Relaxed structures: ZnSn3O4

In ZnSn3O4, every Sn atom was replaced by Mg, Cu or Pb. Each began in the structure of ZnSn3O4, and the atoms and the lattice relaxed within its symmetry.

ZnSn3O4 (P4mm), unstable to distortion according to a learned potential, relaxed in LDA (CP2K):
{"group": "P4mm", "cell": {"a": 3.8, "c": 9.156}, "sites": [["O", "2c", 0, 0.5, 0.0015], ["O", "2c", 0, 0.5, 0.5124], ["Sn", "1a", 0, 0, 0.1292], ["Sn", "1b", 0.5, 0.5, 0.3925], ["Sn", "1b", 0.5, 0.5, 0.879], ["Zn", "1a", 0, 0, 0.5714]]}

ZnMg3O4 (P4mm), unstable to distortion according to a learned potential, relaxed in PBE+D3(BJ) (VASP):
{"group": "P4mm", "cell": {"a": 3.979, "c": 7.329}, "sites": [["Mg", "1a", 0, 0, 0.0137], ["Mg", "1b", 0.5, 0.5, 0.4823], ["Mg", "1b", 0.5, 0.5, 0.9867], ["O", "2c", 0, 0.5, 0.001], ["O", "2c", 0, 0.5, 0.4983], ["Zn", "1a", 0, 0, 0.5188]]}

ZnMg3O4 (P4mm), unstable to distortion according to a learned potential, relaxed in LDA (CP2K):
{"group": "P4mm", "cell": {"a": 3.95, "c": 7.44}, "sites": [["Mg", "1a", 0, 0, 0.0192], ["Mg", "1b", 0.5, 0.5, 0.4801], ["Mg", "1b", 0.5, 0.5, 0.9853], ["O", "2c", 0, 0.5, 0.0038], ["O", "2c", 0, 0.5, 0.4971], ["Zn", "1a", 0, 0, 0.5136]]}

ZnCu3O4 (P4mm), unstable to distortion according to a learned potential, relaxed in LDA (CP2K):
{"group": "P4mm", "cell": {"a": 3.796, "c": 6.161}, "sites": [["Cu", "1a", 0, 0, 0.0425], ["Cu", "1b", 0.5, 0.5, 0.4424], ["Cu", "1b", 0.5, 0.5, 0.9468], ["O", "2c", 0, 0.5, 0.4967], ["O", "2c", 0, 0.5, 0.9919], ["Zn", "1a", 0, 0, 0.591]]}

ZnPb3O4 (P4mm), relaxed in LDA (CP2K):
{"group": "P4mm", "cell": {"a": 3.918, "c": 9.017}, "sites": [["O", "2c", 0, 0.5, 0.5326], ["O", "2c", 0, 0.5, 0.9907], ["Pb", "1a", 0, 0, 0.1182], ["Pb", "1b", 0.5, 0.5, 0.4012], ["Pb", "1b", 0.5, 0.5, 0.8585], ["Zn", "1a", 0, 0, 0.5754]]}

ZnPb3O4 (P4mm), held on the lattice of ZnSn3O4, relaxed in PBE+D3(BJ) (VASP):
{"group": "P4mm", "cell": {"a": 3.871, "c": 9.188}, "sites": [["O", "2c", 0, 0.5, 0.5346], ["O", "2c", 0, 0.5, 0.9886], ["Pb", "1a", 0, 0, 0.122], ["Pb", "1b", 0.5, 0.5, 0.3963], ["Pb", "1b", 0.5, 0.5, 0.8503], ["Zn", "1a", 0, 0, 0.585]]}

ZnPb3O4 (P4mm), held on the lattice of ZnSn3O4, relaxed in LDA (CP2K):
{"group": "P4mm", "cell": {"a": 3.8, "c": 9.162}, "sites": [["O", "2c", 0, 0.5, 0.5313], ["O", "2c", 0, 0.5, 0.9897], ["Pb", "1a", 0, 0, 0.12], ["Pb", "1b", 0.5, 0.5, 0.3982], ["Pb", "1b", 0.5, 0.5, 0.8563], ["Zn", "1a", 0, 0, 0.5835]]}
